Crystal record: Zr4CuAl (P4/mmm)

Zr4CuAl was modelled from Ti4CuAl (P4/mmm) by replacing Ti by Zr.

We optimised the atoms and lattice with plane-wave r2SCAN in VASP, keeping the symmetry. For comparison we relaxed it with PBEsol (GPAW) and the machine-learned potential PET-OMat-S.

Computing times, on virtual CPUs of a shared Intel Xeon server
Method | k-points | One run
r2SCAN (VASP) | 13×13×3 | not given
r2SCAN (GPAW) | 13×13×3 | 3.4 min on 4 CPUs
PBEsol (GPAW) | 13×13×3 | 2.6 min on 2 CPUs
r2SCAN-L (VASP) | 13×13×3 | not given
revTPSS (VASP) | 13×13×3 | not given
PET-OMat-S | n/a | under 1 s on 1 CPU
One run is the wall time to compute the 6-atom cell from scratch, at fixed geometry with those k-points, plus any analysis of its bands, orbitals and charges, which differs between methods.

The density of states is a broadened average over interpolated bands, and can be 20% or more from the value at the Fermi level itself.

Tetragonal, P4/mmm (No. 123), with a = 3.144 Å, c = 12.157 Å
Al 1d (1/2, 1/2, 1/2)
Zr 2g (0, 0, 0.3345), 2h (1/2, 1/2, 0.1460)
Cu 1a (0, 0, 0)

Property | Method and value
Formation energy (eV/atom) | r2SCAN gives −0.209, PBEsol gives −0.211, PET-OMat-S gives −0.197
Volume per atom (Å³) | r2SCAN gives 20.02, PBEsol gives 19.31, PET-OMat-S gives 20.22
Bulk modulus (GPa) | PET-OMat-S gives 95
Density of states at E_F (states/eV per atom) | r2SCAN gives 0.81, PBEsol gives 0.75

It has no band gap in r2SCAN, and the states at the Fermi level are mainly Zr d. The force field EAM has no result, as it relaxes the crystal to another structure.

At 0 K, PET-OMat-S finds no imaginary vibration in a supercell of 24 atoms.